Crystal record: LaY2Co2B2C3 (I4/mmm)

LaY2Co2B2C3 was modelled from LaY2Co2B2N3 (I4/mmm) by replacing N by C.

How was it computed?
The geometry is from PBEsol (VASP, 520 eV cutoff) under symmetry constraints. Single-point runs followed with r2SCAN (VASP) and OFR2 (VASP).

Computing times, on virtual CPUs of a shared Intel Xeon server
Method | k-points | One run
PBEsol (VASP) | 9×9×9 | not given
r2SCAN (VASP) | 9×9×9 | not given
OFR2 (VASP) | 9×9×9 | not given
PBEsol+DMFT (w2dynamics) | 10×10×10 | 7.8 min on 8 CPUs
One run is the wall time to compute the 10-atom cell from scratch, at fixed geometry with those k-points, plus any analysis of its bands, orbitals and charges, which differs between methods. DMFT's k-points and times are for primitive cells, which can have fewer atoms, and one run covers its bands and all the iterations of its loop.

The formation energy's elemental references include diamond-cubic C. OFR2 is an orbital-free form of r2SCAN, made for metals, which takes the density's Laplacian in place of the kinetic energy density. The density of states is a broadened average over interpolated bands, and can be 20% or more from the value at the Fermi level itself. Bulk LaY2Co2B2C3 was computed with parallel spins. At its relaxed geometry under PBEsol, one antiparallel start ends within 15 meV per magnetic atom, so the true order is left open.

Where are the atoms?
data_LaY2Co2B2C3
_symmetry_space_group_name_H-M 'I4/mmm'
_symmetry_Int_Tables_number 139
_cell_length_a 3.54
_cell_length_b 3.54
_cell_length_c 20.987
_cell_angle_alpha 90
_cell_angle_beta 90
_cell_angle_gamma 90
loop_
_atom_site_label
_atom_site_fract_x
_atom_site_fract_y
_atom_site_fract_z
B1 0 0 0.1974
C1 0 0 0.5
C2 0 0 0.1252
Co1 0 0.5 0.25
Y1 0 0 0.3696
La1 0 0 0

What does the calculation predict?
Formation energy (eV/atom): PBEsol gives −0.265
Spin moment per atom (μB): PBEsol gives 0.09, r2SCAN gives 0.11, OFR2 gives 0.10
Volume per atom (Å³): PBEsol gives 13.15
Density of states at E_F (states/eV per atom): PBEsol gives 0.71, r2SCAN gives 0.53, OFR2 gives 0.64

It has no band gap in PBEsol. Dynamical mean-field theory (PBEsol+DMFT in w2dynamics; U = 8.1 eV and J = 0.88 eV on Co d; no 4f states) describes the paramagnet at 600 K. Such results depend on U and J. The paramagnet is a Fermi liquid. It has a mass enhancement of 1.3 and no large unscreened d moment.